Relaxed structures: AgCuS

In AgCuS, every Cu atom was replaced by Li or Au. Each began in the structure of AgCuS, and the atoms and the lattice relaxed within its symmetry.

AgLiS (Cmcm), relaxed in PBEsol (GPAW) (doubtful):
{"group": "Cmcm", "cell": {"a": 4.619, "b": 6.495, "c": 7.377}, "sites": [["Ag", "4a", 0, 0, 0], ["Li", "4c", 0, 0.3929, 0.75], ["S", "4c", 0, 0.2292, 0.25]]}

AgAuS (Cmcm), relaxed in PBEsol (GPAW) (doubtful):
{"group": "Cmcm", "cell": {"a": 4.492, "b": 7.172, "c": 7.462}, "sites": [["Ag", "4a", 0, 0, 0], ["Au", "4c", 0, 0.403, 0.75], ["S", "4c", 0, 0.2145, 0.25]]}
